Relaxed structures: MgCN2

In MgCN2, a fraction x of the Mg atoms was replaced by Zn. Every composition used one cell of 16 atoms with 4 of these sites, and the atoms and the lattice relaxed.

MgCN2 (R-3m), relaxed in vdW-DF2 (VASP):
{"group": "R-3m", "cell": {"a": 3.313, "c": 14.269}, "sites": [["C", "3b", 0, 0, 0.5], ["Mg", "3a", 0, 0, 0], ["N", "6c", 0, 0, 0.4136]]}

Mg3ZnC4N8 (R-3m), relaxed in PBEsol (our DFT code):
{"group": "R-3m", "cell": {"a": 6.499, "c": 14.116}, "sites": [["C", "3b", 0, 0, 0.5], ["C", "9d", 0, 0.5, 0.5], ["Mg", "9e", 0, 0.5, 0], ["N", "6c", 0, 0, 0.413], ["N", "18h", 0.0013, 0.5007, 0.5872], ["Zn", "3a", 0, 0, 0]]}

Mg3ZnC4N8 (R-3m), relaxed in r2SCAN (our DFT code):
{"group": "R-3m", "cell": {"a": 6.512, "c": 14.103}, "sites": [["C", "3b", 0, 0, 0.5], ["C", "9d", 0, 0.5, 0.5], ["Mg", "9e", 0, 0.5, 0], ["N", "6c", 0, 0, 0.4133], ["N", "18h", 0.0003, 0.5001, 0.5868], ["Zn", "3a", 0, 0, 0]]}

Mg3ZnC4N8 (R-3m), relaxed in LDA (VASP):
{"group": "R-3m", "cell": {"a": 6.391, "c": 14.055}, "sites": [["C", "3b", 0, 0, 0.5], ["C", "9d", 0, 0.5, 0.5], ["Mg", "9e", 0, 0.5, 0], ["N", "6c", 0, 0, 0.4129], ["N", "18h", 0.0013, 0.5007, 0.5872], ["Zn", "3a", 0, 0, 0]]}

Mg3ZnC4N8 (R-3m), relaxed in vdW-DF2 (VASP):
{"group": "R-3m", "cell": {"a": 6.646, "c": 14.281}, "sites": [["C", "3b", 0, 0, 0.5], ["C", "9d", 0, 0.5, 0.5], ["Mg", "9e", 0, 0.5, 0], ["N", "6c", 0, 0, 0.4137], ["N", "18h", 0.0049, 0.5025, 0.4137], ["Zn", "3a", 0, 0, 0]]}

MgZnC2N4 (P2/m), relaxed in HSE06 (our DFT code):
{"group": "P2/m", "cell": {"a": 5.048, "b": 3.271, "c": 5.656, "beta": 111.89}, "sites": [["C", "1e", 0.5, 0.5, 0], ["C", "1g", 0.5, 0, 0.5], ["Mg", "1f", 0, 0.5, 0.5], ["N", "2m", 0.2397, 0, 0.4139], ["N", "2n", 0.2394, 0.5, 0.9128], ["Zn", "1a", 0, 0, 0]]}

MgZnC2N4 (P2/m), relaxed in PBEsol (our DFT code):
{"group": "P2/m", "cell": {"a": 5.053, "b": 3.244, "c": 5.602, "beta": 111.76}, "sites": [["C", "1e", 0.5, 0.5, 0], ["C", "1g", 0.5, 0, 0.5], ["Mg", "1f", 0, 0.5, 0.5], ["N", "2m", 0.238, 0, 0.4118], ["N", "2n", 0.2376, 0.5, 0.9149], ["Zn", "1a", 0, 0, 0]]}

MgZnC2N4 (P2/m), relaxed in r2SCAN (our DFT code):
{"group": "P2/m", "cell": {"a": 5.051, "b": 3.252, "c": 5.621, "beta": 111.73}, "sites": [["C", "1e", 0.5, 0.5, 0], ["C", "1g", 0.5, 0, 0.5], ["Mg", "1f", 0, 0.5, 0.5], ["N", "2m", 0.2392, 0, 0.4128], ["N", "2n", 0.2389, 0.5, 0.9136], ["Zn", "1a", 0, 0, 0]]}

MgZnC2N4 (P2/m), relaxed in LDA (VASP):
{"group": "P2/m", "cell": {"a": 5.022, "b": 3.192, "c": 5.51, "beta": 111.46}, "sites": [["C", "1e", 0.5, 0.5, 0], ["C", "1g", 0.5, 0, 0.5], ["Mg", "1f", 0, 0.5, 0.5], ["N", "2m", 0.238, 0, 0.4116], ["N", "2n", 0.2376, 0.5, 0.9147], ["Zn", "1a", 0, 0, 0]]}

MgZnC2N4 (P2/m), relaxed in vdW-DF2 (VASP):
{"group": "P2/m", "cell": {"a": 5.129, "b": 3.334, "c": 5.773, "beta": 111.85}, "sites": [["C", "1e", 0.5, 0.5, 0], ["C", "1g", 0.5, 0, 0.5], ["Mg", "1f", 0, 0.5, 0.5], ["N", "2m", 0.241, 0, 0.4184], ["N", "2n", 0.2409, 0.5, 0.9085], ["Zn", "1a", 0, 0, 0]]}

MgZn3C4N8 (R-3m), relaxed in PBEsol (our DFT code):
{"group": "R-3m", "cell": {"a": 6.461, "c": 14.034}, "sites": [["C", "3b", 0, 0, 0.5], ["C", "9d", 0, 0.5, 0.5], ["Mg", "3a", 0, 0, 0], ["N", "6c", 0, 0, 0.4122], ["N", "18h", 0.0019, 0.501, 0.4123], ["Zn", "9e", 0, 0.5, 0]]}

MgZn3C4N8 (R-3m), relaxed in LDA (VASP):
{"group": "R-3m", "cell": {"a": 6.359, "c": 13.98}, "sites": [["C", "3b", 0, 0, 0.5], ["C", "9d", 0, 0.5, 0.5], ["Mg", "3a", 0, 0, 0], ["N", "6c", 0, 0, 0.4122], ["N", "18h", 0.002, 0.501, 0.4123], ["Zn", "9e", 0, 0.5, 0]]}

MgZn3C4N8 (R-3m), relaxed in vdW-DF2 (VASP):
{"group": "R-3m", "cell": {"a": 6.689, "c": 14.273}, "sites": [["C", "3b", 0, 0, 0.5], ["C", "9d", 0, 0.5, 0.5], ["Mg", "3a", 0, 0, 0], ["N", "6c", 0, 0, 0.4135], ["N", "18h", 0.0049, 0.5024, 0.5864], ["Zn", "9e", 0, 0.5, 0]]}

ZnCN2 (R-3m), relaxed in LDA (VASP):
{"group": "R-3m", "cell": {"a": 3.174, "c": 13.93}, "sites": [["C", "3b", 0, 0, 0.5], ["N", "6c", 0, 0, 0.4119], ["Zn", "3a", 0, 0, 0]]}

ZnCN2 (R-3m), relaxed in vdW-DF2 (VASP):
{"group": "R-3m", "cell": {"a": 3.356, "c": 14.253}, "sites": [["C", "3b", 0, 0, 0.5], ["N", "6c", 0, 0, 0.4134], ["Zn", "3a", 0, 0, 0]]}
